Crystal record: In4Ga2P3Bi3 (Pmm2)

This crystal was derived from In4Ga2P3Sb3 (Pmm2; itself made from InSb by substitution) by replacing Sb by Bi.

Method
Structure relaxed by r2SCAN in our DFT code. Relaxed separately: PBEsol (our DFT code).

Computing times, on virtual CPUs of a shared AMD EPYC server
Method | k-points | One run
r2SCAN (our DFT code) | 7×7×2 | 2.5 min on 1 CPU
PBEsol (our DFT code) | 7×7×2 | 1.8 min on 1 CPU
r2SCAN+D4 (our DFT code) | 7×7×2 | 2.1 min on 1 CPU
MGGAC (VASP) | 7×7×2 | not given
HISS (our DFT code) | 7×7×2 | 3.1 min on 6 CPUs
HSE06 (our DFT code) | 7×7×2 | 3 min on 8 CPUs
One run is the wall time to compute the 12-atom cell from scratch, at fixed geometry with those k-points, plus any analysis of its bands, orbitals and charges, which differs between methods.

The formation energy's elemental references include orthorhombic P. For the thermal conductivity, force constants were fitted to randomly displaced supercells, with k-meshes of their own, for the phonons' Boltzmann equation with three-phonon, four-phonon and isotope scattering. The crystal is perfect, ordered and at its 0 K volume, and conduction and scattering by electrons are left out. With r2SCAN or PBEsol, half of about 90 measured crystals came within a fifth and nine in ten within a factor of 2, not counting the softest and most anharmonic, for which no value is given. Where a gap was too narrow for Born charges, long-range dipole forces are left out, which in tests changed a value by up to about 10%. A random alloy can conduct several times less than an ordered one, and tens of times less if its masses differ widely. A learned potential lacks long-range dipole forces, and is typically 10 to 25% from DFT.

Structure
The crystal is orthorhombic (Pmm2). Its primitive cell in fractional coordinates:
a, b, c = 4.354, 4.361, 18.672 Å; α, β, γ = 90°, 90°, 90°
P 0.5 0 0.2773
P 0 0.5 0.4286
P 0.5 0 0.5558
Ga 0.5 0.5 0.4918
Ga 0.5 0.5 0.8176
In 0 0 0.0044
In 0.5 0.5 0.2016
In 0 0 0.3534
In 0 0 0.6317
Bi 0 0.5 0.7311
Bi 0.5 0 0.9045
Bi 0 0.5 0.1023

Stability
At 0 K, r2SCAN finds no imaginary vibration at the zone centre.

Properties
Formation energy (eV/atom): r2SCAN gives −0.146, PBEsol gives −0.025
Volume per atom (Å³): r2SCAN gives 29.54, PBEsol gives 29.14
Mean lattice thermal conductivity at 300 K (W/(m K)): r2SCAN gives 2.30, PBEsol gives 1.16
Bulk modulus (GPa): PBEsol gives 51

It has no band gap in r2SCAN. With a new fit of force constants to other supercells, with denser k-meshes, and a denser mesh of phonons, r2SCAN gives a mean lattice thermal conductivity at 300 K of 2.52 W/(m K). The machine-learned potential PET-MAD-S 1.6 disagrees on the mean lattice thermal conductivity at 300 K, giving 3.27 W/(m K).